Orthorhombic PbH3Br from first principles

PbH3Br was derived from CH3Br (Cmc21) by replacing C by Pb.

How was it computed?
We optimised the atoms and lattice with plane-wave HSE06+D3 in VASP, keeping the symmetry. We then ran r2SCAN-L (VASP) on the result. For comparison we relaxed it with r2SCAN+D3(BJ) (our DFT code) and the machine-learned potential MACE-MPA-0+D3(BJ).

Computing times, on virtual CPUs of a shared AMD EPYC server
Method | k-points | One run
HSE06+D3 (VASP) | 3×3×2 | not given
r2SCAN+D3(BJ) (our DFT code) | 4×4×2 | 44 s on 1 CPU
r2SCAN-L (VASP) | 4×4×2 | not given
GLLB-SC (GPAW) | 4×4×2 | not given
HSEsol (VASP) | 3×3×2 | not given
HSE06+BSE (VASP) | 5×5×3 | not given
MACE-MPA-0+D3(BJ) | n/a | under 1 s on 1 CPU
One run is the wall time to compute the 10-atom cell from scratch, at fixed geometry with those k-points, plus any analysis of its bands, orbitals and charges, which differs between methods. Semilocal runs correct the energies, forces and stresses of HSE06+D3 (VASP) and HSEsol (VASP) for a coarse k-mesh, and a single run's time leaves them out. The time of a method with +BSE in its name includes its semilocal bands and screening, but not the run whose gap it borrows.

An atom moved by 0.9 Å as the cell relaxed, so its bonds may not be those that it was built with. Spin-orbit coupling is left out of the properties listed below, though the crystal holds Pb. The formation energy's elemental references include the Br2 molecule. HSE06+D3 (VASP): In tests on layered crystals, this functional mostly had a layer's own lattice within 1%, but put the layers 2 to 3% too far apart. r2SCAN-L is an orbital-free form of r2SCAN, which takes the density's Laplacian in place of the kinetic energy density. r2SCAN-L typically makes a semiconductor's gap 0.8 eV too narrow. The HSE06+D3 k-mesh is coarse, which can put its gap about 0.05 eV off.

Where are the atoms?
Orthorhombic, Cmc21 (No. 36), with a = 7.830 Å, b = 5.892 Å, c = 8.803 Å
H 4a (0, 0.719, 0.330), 8b (0.309, 0.113, 0.024)
Pb 4a (0, 0.490, 0.453)
Br 4a (0, 0.173, 0.208)

What is known of its stability?
At 0 K, HSE06+D3 finds no imaginary vibration at the zone centre. In r2SCAN+D3(BJ) it is unstable against its elements.

What does the calculation predict?
Property | HSE06+D3 | r2SCAN+D3(BJ) | MACE-MPA-0+D3(BJ) | r2SCAN-L
Band gap (eV) | 4.20 | 3.37 | n/a | 3.25
Formation energy (eV/atom) | n/a | 0.081 | 0.034 | n/a
Volume per atom (Å³) | 20.31 | 19.33 | 21.63 | n/a
Bulk modulus (GPa) | n/a | n/a | 5 | n/a
Harmonic-mean electron mass (m_e) | 0.381 | 0.366 | n/a | 0.417
Harmonic-mean hole mass (m_e) | 1.24 | 1.15 | n/a | 1.41

In HSE06+D3 the gap is indirect. Local-orbital PBEsol+D3(BJ) in the program SIESTA disagrees on the volume per atom, giving 16.93 Å³. LDA in the program VASP disagrees on the volume per atom, giving 17.12 Å³. Excitons were added by the Bethe-Salpeter equation (HSE06+BSE, in VASP), on r2SCAN bands moved rigidly to the gap of HSE06+D3. The equation's k-mesh and limited bands can put its refractive index 5% off, or 10% near the absorption edge. HSE06's gap is often 1 to 3 eV too narrow in a wide-gap crystal, and about 1 eV in a thin film, which puts the excitons too low by as much, and an index up to 15% too high. In HSE06+BSE, the mean refractive index at 589 nm is 2.19.